CuInSbS4 (Imma)

CuInSbS4 was modelled from AgInSbS4 (Imma) by replacing Ag by Cu.

How was it computed?
Our DFT code relaxed the cell in r2SCAN, with our DFT code's soft PAW datasets, plane waves to 500 eV, Gaussian smearing of 0.1 eV. A copy was also relaxed with the hybrid HSE06 (our DFT code) and PBEsol (our DFT code).

Computing times, on virtual CPUs of a shared AMD EPYC server
Method | k-points | One run
r2SCAN (our DFT code) | 6×6×6 | 2 min on 1 CPU
r2SCAN (VASP) | 6×6×6 | not given
PBEsol (our DFT code) | 6×6×6 | 81 s on 1 CPU
r2SCAN+D3(BJ) (our DFT code) | 6×6×6 | 1.7 min on 2 CPUs
HSE06 (our DFT code) | 6×6×6 | 46 s on 12 CPUs
One run is the wall time to compute the 14-atom cell from scratch, at fixed geometry with those k-points, plus any analysis of its bands, orbitals and charges, which differs between methods.

The formation energy's elemental references include the S8 molecule. HSE06 tends to make a metal's bands too wide and its moments too large, so a GGA is often nearer to measurement. The density of states is a broadened average over interpolated bands, and can be 20% or more from the value at the Fermi level itself.

What does the calculation predict?
Property | Method and value
Formation energy (eV/atom) | r2SCAN gives −0.465, HSE06 gives −0.382, PBEsol gives −0.383
Volume per atom (Å³) | r2SCAN gives 21.29, HSE06 gives 21.32, PBEsol gives 20.81
Density of states within 0.4 eV of E_F (states/eV per atom) | r2SCAN gives 0.28, HSE06 gives 0.24, PBEsol gives 0.29

It has no band gap in r2SCAN, and the states at the Fermi level are mainly S p and Sb s. It has none in HSE06 either.

What is known of its stability?
At 0 K, the machine-learned potential PET-OMat-S finds no imaginary vibration at the zone centre.

Where are the atoms?
The crystal is orthorhombic (Imma). Its primitive cell in fractional coordinates:
a, b, c = 7.52, 7.52, 7.52 Å; α, β, γ = 120.99°, 120.15°, 89.02°
S 0.7434 0.249 0.4944
S 0.2566 0.751 0.5056
S 0.2547 0.249 0.0056
S 0.7453 0.751 0.9944
S 0.7538 0.2492 0.9954
S 0.2462 0.7508 0.0046
S 0.7538 0.7584 0.5046
S 0.2462 0.2416 0.4954
Cu 0.3708 0.6208 0.75
Cu 0.6292 0.3792 0.25
In 0.5 0 0.5
In 0 0 0
Sb 0 0.5 0
Sb 0 0 0.5